Relaxed structures: GaAl2As3

Films of GaAl2As3 with (11-20) faces were cut to different thicknesses. Each has the bulk's composition, and bare surfaces. Indices refer to the conventional cell of the ordered crystal (P3m1). On the cubic axes of the simpler crystal in which Al and Ga aren't told apart, (11-20) is of the type {110}. The in-plane lattice was held at the bulk's, and all atoms relaxed.

The (11-20) surface of GaAl2As3 (P3m1), 10.1 Å film, relaxed in r2SCAN (VASP):
30
Lattice="6.9506 0 0 0 9.8237 0 0 0 21.0445" pbc="T T F"
As 3.432 2.488 6.296
As 5.741 5.772 6.283
As 1.113 9.037 6.29
Al 3.224 0.177 6.972
Al 5.541 3.456 6.966
Ga 0.916 6.718 6.952
Al 2.432 3.192 8.435
Ga 4.741 6.468 8.443
Al 0.115 9.741 8.433
As 0.106 2.383 8.513
As 2.419 5.651 8.522
As 4.742 8.933 8.516
As 3.54 2.41 10.522
Al 5.882 3.204 10.522
As 5.858 5.674 10.522
Ga 1.239 6.498 10.522
As 1.224 8.971 10.522
Al 3.568 9.757 10.522
As 0.106 2.383 12.531
As 2.419 5.651 12.523
As 4.742 8.933 12.528
Al 2.432 3.192 12.609
Ga 4.741 6.468 12.601
Al 0.115 9.741 12.611
Al 3.224 0.177 14.073
Al 5.541 3.456 14.079
Ga 0.916 6.718 14.092
As 3.432 2.488 14.749
As 5.741 5.772 14.761
As 1.113 9.037 14.754

The (11-20) surface of GaAl2As3 (P3m1), 10.1 Å film, relaxed in PBEsol (GPAW):
30
Lattice="6.9667 0 0 0 9.8437 0 0 0 21.0445" pbc="T T F"
As 3.429 2.501 6.275
As 5.742 5.788 6.262
As 1.108 9.067 6.271
Al 3.218 0.191 7.004
Al 5.538 3.474 6.995
Ga 0.904 6.742 6.97
Al 2.448 3.19 8.43
Ga 4.76 6.472 8.44
Al 0.127 9.755 8.43
As 0.117 2.38 8.512
As 2.43 5.654 8.52
As 4.765 8.946 8.517
As 3.553 2.412 10.522
Al 5.903 3.201 10.522
As 5.875 5.677 10.522
Ga 1.246 6.508 10.522
As 1.234 8.989 10.522
Al 3.585 9.774 10.522
As 0.117 2.38 12.532
As 2.43 5.654 12.525
As 4.765 8.946 12.527
Al 2.448 3.19 12.614
Ga 4.76 6.472 12.605
Al 0.127 9.755 12.615
Al 3.218 0.191 14.04
Al 5.538 3.474 14.05
Ga 0.904 6.742 14.075
As 3.429 2.501 14.77
As 5.742 5.788 14.783
As 1.108 9.067 14.774
